Computed properties of Hf4Ta2Nb2Si3Ge (C2)

This crystal was built from Hf2TaNbGe2 (Immm) by replacing 75% of the Ge by Si in an ordered pattern.

The geometry is from r2SCAN (our DFT code, 500 eV cutoff) under symmetry constraints. Values from the hybrid HSE06 (our DFT code) and the machine-learned potential PET-OMat-S follow a separate relaxation.

Computing times, on virtual CPUs of a shared Intel Xeon server
Method | k-points | One run
r2SCAN (our DFT code) | 6×6×6 | 4.3 min on 2 CPUs
OFR2 (VASP) | 6×6×6 | not given
HSE06 (our DFT code) | 6×6×6 | 5.1 min on 16 CPUs
PET-OMat-S | n/a | under 1 s on 1 CPU
PBEsol+DMFT (w2dynamics) | 6×8×8 | not given
One run is the wall time to compute the 12-atom cell from scratch, at fixed geometry with those k-points, plus any analysis of its bands, orbitals and charges, which differs between methods. DMFT's k-points and times are for primitive cells, which can have fewer atoms, and one run covers its bands and all the iterations of its loop.

HSE06 tends to make a metal's bands too wide and its moments too large, so a GGA is often nearer to measurement. The density of states is a broadened average over interpolated bands, and can be 20% or more from the value at the Fermi level itself.

data_Hf4Ta2Nb2Si3Ge
_symmetry_space_group_name_H-M 'C2'
_symmetry_Int_Tables_number 5
_cell_length_a 5.41
_cell_length_b 14.642
_cell_length_c 5.41
_cell_angle_alpha 90
_cell_angle_beta 91.17
_cell_angle_gamma 90
loop_
_atom_site_label
_atom_site_fract_x
_atom_site_fract_y
_atom_site_fract_z
Si1 0 0.6347 0.5
Si2 0 0.1341 0
Ge1 0 0.8641 0
Si3 0 0.366 0.5
Nb1 0.2504 0.0008 0.7494
Hf1 0 0.822 0.5
Hf2 0 0.3217 0
Hf3 0 0.6758 0
Hf4 0 0.1781 0.5
Ta1 0.2512 0.001 0.2509

Property | r2SCAN | HSE06 | PET-OMat-S
Formation energy (eV/atom) | −0.706 | −0.753 | −0.647
Volume per atom (Å³) | 17.85 | 17.86 | 18.08
Bulk modulus (GPa) | n/a | n/a | 157
Density of states within 0.4 eV of E_F (states/eV per atom) | 0.45 | 0.36 | n/a

It has no band gap in r2SCAN, and the states at the Fermi level are mainly Hf d, Ta d and Nb d. It has none in HSE06 either. Dynamical mean-field theory (PBEsol+DMFT in w2dynamics; U = 3 eV and J = 0.48 eV on Nb d) describes the paramagnet at 600 K. Such results depend on U and J. The paramagnet is a Fermi liquid. It has a mass enhancement of 1.0 and no large unscreened d moment.

At 0 K, r2SCAN finds no imaginary vibration at the zone centre.